Relaxed structures: SiSn

One point defect at a time was put into SiSn: Sn vacancy (next to 2 Si and 2 Sn); H interstitial. The perfect cell has 48 atoms. Its lattice was held, and the atoms relaxed.

SiSn (Ama2), relaxed in r2SCAN:
{"group": "Ama2", "cell": {"a": 5.277, "b": 6.451, "c": 10.307}, "sites": [["Si", "4b", 0.25, 0.0263, 0.9739], ["Si", "4b", 0.25, 0.235, 0.7764], ["Sn", "4b", 0.25, 0.0999, 0.5257], ["Sn", "4b", 0.25, 0.1708, 0.224]]}

A neutral Sn vacancy (next to 2 Si and 2 Sn) in SiSn (Ama2), 48-atom cell, relaxed in r2SCAN:
47
Lattice="-8.9259 0 5.1534 0 10.5531 0 -0.3754 -5.2765 -10.9569" pbc="T T T"
Si -1.993 2.638 -8.667
Si -1.885 -2.638 -8.459
Sn -4.57 -2.638 -8.003
Sn -2.132 0.067 -7.792
Sn -2.132 5.21 -7.792
Sn -7.12 2.638 -6.332
Sn -7.117 -2.638 -6.171
Si -6.34 0.064 -6.013
Si -6.34 5.213 -6.013
Sn -1.063 -2.638 -5.793
Si -3.945 0.194 -5.764
Sn -1.021 2.638 -5.786
Si -3.945 5.083 -5.764
Si -0.261 -0.021 -5.649
Si -0.261 5.298 -5.649
Si -3.769 -2.638 -5.405
Si -3.732 2.638 -5.173
Sn -8.024 0.025 -3.837
Sn -8.024 5.252 -3.837
Sn -2.123 -0.003 -3.644
Sn -2.123 5.28 -3.644
Si -4.743 -2.638 -3.207
Si -4.729 2.638 -2.963
Sn -7.429 -2.638 -2.655
Sn -7.413 2.638 -2.62
Sn -1.567 2.638 -2.396
Sn -1.757 7.915 -2.267
Sn -4.844 -0.101 -2.156
Sn -4.844 5.378 -2.156
Si -6.761 -0.015 -0.212
Sn -3.877 2.638 -0.249
Si -6.761 5.292 -0.212
Si -3.12 -0.015 -0.015
Si -0.692 0.026 -0.033
Si -6.586 2.638 0.043
Si -3.12 5.292 -0.015
Si -0.692 5.251 -0.033
Si -6.607 7.915 0.135
Si -0.434 7.915 0.193
Si -0.489 2.638 0.283
Sn -3.909 7.915 0.825
Sn -5.022 -0.053 2.111
Si -7.79 2.638 2.147
Sn -5.022 5.33 2.111
Si -7.946 7.915 2.138
Sn -8.116 0.008 2.861
Sn -8.116 5.269 2.861

A neutral Sn vacancy (next to 2 Si and 2 Sn) in SiSn (Ama2), 48-atom cell, relaxed in PBEsol:
47
Lattice="-8.8785 0 5.126 0 10.5724 0 -0.2446 -5.2862 -10.6757" pbc="T T T"
Si -0.517 2.643 -10.435
Si -1.815 2.643 -8.4
Si -1.818 -2.643 -8.251
Sn -4.622 -2.643 -7.867
Sn -2.056 0.023 -7.672
Sn -2.056 5.264 -7.672
Sn -6.746 2.643 -6.057
Sn -6.91 -2.643 -5.73
Si -6.23 0 -5.688
Si -6.23 5.287 -5.688
Si -3.829 0.091 -5.592
Sn -0.994 2.643 -5.571
Si -3.829 5.195 -5.592
Si -0.173 0.004 -5.491
Si -0.173 5.282 -5.491
Sn -0.94 -2.643 -5.443
Si -3.68 -2.643 -5.288
Si -3.791 2.643 -5.22
Sn -7.931 0.014 -3.528
Sn -2.078 -0.016 -3.459
Sn -7.931 5.272 -3.528
Sn -2.078 5.302 -3.459
Si -4.7 -2.643 -3.102
Si -4.671 2.643 -2.956
Sn -7.43 -2.643 -2.389
Sn -7.383 2.643 -2.448
Sn -1.511 2.643 -2.343
Sn -4.885 -0.055 -2.18
Sn -4.885 5.342 -2.18
Sn -1.862 7.929 -2.081
Sn -3.753 2.643 -0.229
Si -6.632 0.011 -0.077
Si -0.65 -0.012 -0.063
Si -6.632 5.275 -0.077
Si -0.65 5.298 -0.063
Si -3.07 -0.001 -0.002
Si -3.07 5.287 -0.002
Si -6.453 2.643 0.143
Si -6.43 7.929 0.205
Si -0.481 2.643 0.256
Sn -3.723 7.929 0.546
Si -7.877 7.929 2.129
Sn -4.92 -0.218 2.205
Si -7.637 2.643 2.238
Sn -4.92 5.504 2.205
Sn -7.997 -0.002 2.826
Sn -7.997 5.288 2.826

A neutral H interstitial in SiSn (Ama2), 48-atom cell, relaxed in r2SCAN:
{"group": "C2", "cell": {"a": 22.044, "b": 10.307, "c": 10.553, "beta": 118.6}, "sites": [["H", "2a", 0, 0.406, 0], ["Si", "4c", 0.0116, 0.4047, 0.8549], ["Si", "4c", 0.0129, 0.4038, 0.3979], ["Si", "4c", 0.0793, 0.6009, 0.9497], ["Si", "4c", 0.0803, 0.6013, 0.456], ["Si", "4c", 0.0878, 0.1009, 0.2118], ["Si", "4c", 0.0891, 0.1002, 0.7137], ["Si", "4c", 0.1559, 0.9016, 0.29], ["Si", "4c", 0.1583, 0.9029, 0.7898], ["Si", "4c", 0.175, 0.9028, 0.0406], ["Si", "4c", 0.1754, 0.9028, 0.5433], ["Si", "4c", 0.2436, 0.1003, 0.1195], ["Si", "4c", 0.2463, 0.0987, 0.6224], ["Sn", "4c", 0.0336, 0.8497, 0.4087], ["Sn", "4c", 0.0336, 0.8506, 0.9087], ["Sn", "4c", 0.0563, 0.1544, 0.9294], ["Sn", "4c", 0.0565, 0.1514, 0.4325], ["Sn", "4c", 0.1091, 0.6493, 0.2326], ["Sn", "4c", 0.1123, 0.6532, 0.7358], ["Sn", "4c", 0.1334, 0.3499, 0.2641], ["Sn", "4c", 0.1342, 0.3511, 0.7611], ["Sn", "4c", 0.2002, 0.3516, 0.0791], ["Sn", "4c", 0.2028, 0.3503, 0.5801], ["Sn", "4c", 0.2238, 0.6537, 0.0973], ["Sn", "4c", 0.2245, 0.6535, 0.5983]]}

A neutral H interstitial in SiSn (Ama2), 48-atom cell, relaxed in PBEsol:
{"group": "C2", "cell": {"a": 21.513, "b": 10.252, "c": 10.572, "beta": 119.44}, "sites": [["H", "2b", 0, 0.7072, 0.5], ["Si", "4c", 0.0116, 0.7115, 0.3539], ["Si", "4c", 0.0131, 0.7096, 0.8987], ["Si", "4c", 0.078, 0.9103, 0.4493], ["Si", "4c", 0.079, 0.9104, 0.9537], ["Si", "4c", 0.0888, 0.4108, 0.7129], ["Si", "4c", 0.0891, 0.4095, 0.2137], ["Si", "4c", 0.1551, 0.2086, 0.7891], ["Si", "4c", 0.1576, 0.2102, 0.2886], ["Si", "4c", 0.1765, 0.2093, 0.5426], ["Si", "4c", 0.1767, 0.2091, 0.0456], ["Si", "4c", 0.2432, 0.4101, 0.6189], ["Si", "4c", 0.2473, 0.4065, 0.1232], ["Sn", "4c", 0.032, 0.1648, 0.9067], ["Sn", "4c", 0.0324, 0.1666, 0.4074], ["Sn", "4c", 0.0618, 0.4637, 0.4353], ["Sn", "4c", 0.0622, 0.4606, 0.9376], ["Sn", "4c", 0.1021, 0.9598, 0.7252], ["Sn", "4c", 0.1058, 0.9631, 0.2291], ["Sn", "4c", 0.1346, 0.6657, 0.7652], ["Sn", "4c", 0.1347, 0.6663, 0.2612], ["Sn", "4c", 0.1977, 0.6662, 0.5763], ["Sn", "4c", 0.201, 0.6624, 0.0786], ["Sn", "4c", 0.2291, 0.9623, 0.6026], ["Sn", "4c", 0.2295, 0.9613, 0.1036]]}
